Relaxed structures: Ti2NbN3

Biaxial strain was applied to Ti2NbN3 in the (001) plane. Positive strain is tensile. Indices refer to the conventional cell of the ordered crystal (Immm). On the cubic axes of the simpler crystal in which Ti and Nb aren't told apart, (001) is of the type {110}. The atoms and the rest of the lattice relaxed, so that the only stress is the imposed one.

Ti2NbN3 (Immm), relaxed in r2SCAN (VASP):
{"group": "Immm", "cell": {"a": 3.028, "b": 4.303, "c": 9.157}, "sites": [["N", "2d", 0, 0.5, 0], ["N", "4j", 0, 0.5, 0.3252], ["Nb", "2a", 0, 0, 0], ["Ti", "4i", 0, 0, 0.3354]]}

Ti2NbN3 (Immm), +0.75% biaxial strain in the (001) plane, relaxed in r2SCAN (VASP):
{"group": "Immm", "cell": {"a": 3.051, "b": 4.336, "c": 9.106}, "sites": [["N", "2d", 0, 0.5, 0], ["N", "4j", 0, 0.5, 0.3256], ["Nb", "2a", 0, 0, 0], ["Ti", "4i", 0, 0, 0.335]]}

Ti2NbN3 (Immm), +0.75% biaxial strain in the (001) plane, relaxed in PBEsol (GPAW):
{"group": "Immm", "cell": {"a": 3.031, "b": 4.302, "c": 9.029}, "sites": [["N", "2d", 0, 0.5, 0], ["N", "4j", 0, 0.5, 0.3265], ["Nb", "2a", 0, 0, 0], ["Ti", "4i", 0, 0, 0.3347]]}

Ti2NbN3 (Immm), +1.5% biaxial strain in the (001) plane, relaxed in r2SCAN (VASP):
{"group": "Immm", "cell": {"a": 3.074, "b": 4.368, "c": 9.06}, "sites": [["N", "2d", 0, 0.5, 0], ["N", "4j", 0, 0.5, 0.3259], ["Nb", "2a", 0, 0, 0], ["Ti", "4i", 0, 0, 0.3348]]}

Ti2NbN3 (Immm), +1.5% biaxial strain in the (001) plane, relaxed in PBEsol (GPAW):
{"group": "Immm", "cell": {"a": 3.053, "b": 4.334, "c": 8.983}, "sites": [["N", "2d", 0, 0.5, 0], ["N", "4j", 0, 0.5, 0.3268], ["Nb", "2a", 0, 0, 0], ["Ti", "4i", 0, 0, 0.3345]]}

Ti2NbN3 (Immm), +2.25% biaxial strain in the (001) plane, relaxed in r2SCAN (VASP):
{"group": "Immm", "cell": {"a": 3.097, "b": 4.4, "c": 9.015}, "sites": [["N", "2d", 0, 0.5, 0], ["N", "4j", 0, 0.5, 0.3262], ["Nb", "2a", 0, 0, 0], ["Ti", "4i", 0, 0, 0.3345]]}

Ti2NbN3 (Immm), +2.25% biaxial strain in the (001) plane, relaxed in PBEsol (GPAW):
{"group": "Immm", "cell": {"a": 3.076, "b": 4.366, "c": 8.939}, "sites": [["N", "2d", 0, 0.5, 0], ["N", "4j", 0, 0.5, 0.327], ["Nb", "2a", 0, 0, 0], ["Ti", "4i", 0, 0, 0.3344]]}

Ti2NbN3 (Immm), +2.25% biaxial strain in the (001) plane, other dimensions held, relaxed in r2SCAN (VASP):
{"group": "Immm", "cell": {"a": 3.097, "b": 4.4, "c": 9.156}, "sites": [["N", "2d", 0, 0.5, 0], ["N", "4j", 0, 0.5, 0.3262], ["Nb", "2a", 0, 0, 0], ["Ti", "4i", 0, 0, 0.3346]]}

Ti2NbN3 (Immm), +2.25% biaxial strain in the (001) plane, other dimensions held, relaxed in PBEsol (GPAW):
{"group": "Immm", "cell": {"a": 3.076, "b": 4.366, "c": 9.079}, "sites": [["N", "2d", 0, 0.5, 0], ["N", "4j", 0, 0.5, 0.3271], ["Nb", "2a", 0, 0, 0], ["Ti", "4i", 0, 0, 0.3344]]}
